Computed properties of Sc6InSnC2 (Fm-3m)

This crystal was modelled from Sc3GaC (Pm-3m) by replacing Ga by Sn, then replacing 50% of the Sn by In in an ordered pattern.

How was it computed?
Structure relaxed by PBE in the program VASP. Relaxed separately: the machine-learned potential PET-OMat-S.

Computing times, on virtual CPUs of a shared server
Method | k-points | One run
PBE (VASP) | 7×7×7 | 3.9 min on 1 CPU
PET-OMat-S | n/a | under 1 s on 1 CPU
One run is the wall time to compute the 10-atom cell from scratch, at fixed geometry with those k-points, plus any analysis of its bands, orbitals and charges, which differs between methods.

The density of states is a broadened average over interpolated bands, and can be 20% or more from the value at the Fermi level itself. The orbitals' densities at the program's own Fermi level add up to more than the PBE density of states. Two such values in three are over 10% too low, and some by half. The formation energy's elemental references include diamond-cubic C.

Where are the atoms?
The crystal is cubic (Fm-3m). Its primitive cell in POSCAR format:
Sc6InSnC2
1.0
4.5444 0 4.5444
0 4.5444 4.5444
0 -4.5444 4.5444
C Sc In Sn
2 6 1 1
Direct
0.5 0.25 0.75
0.5 0.75 0.25
0.5 0 0
0.5 0.5 0.5
0 0.5 0
0 0 0.5
0.5 0 0.5
0.5 0.5 0
0 0 0
0 0.5 0.5

What is known of its stability?
At 0 K, PBE finds no imaginary vibration at the zone centre. Its PBE energy of mixing from Sc3SnC and Sc3InC in the Pm-3m structure is −11 meV/atom.

What does the calculation predict?
Formation energy (eV/atom): PBE gives −0.768, PET-OMat-S gives −0.765
Volume per atom (Å³): PBE gives 18.77, PET-OMat-S gives 18.78
Bulk modulus (GPa): PET-OMat-S gives 98
Density of states within 0.4 eV of E_F (states/eV per atom): PBE gives 0.33

It has no band gap in PBE, and the states at the Fermi level are mainly Sc d.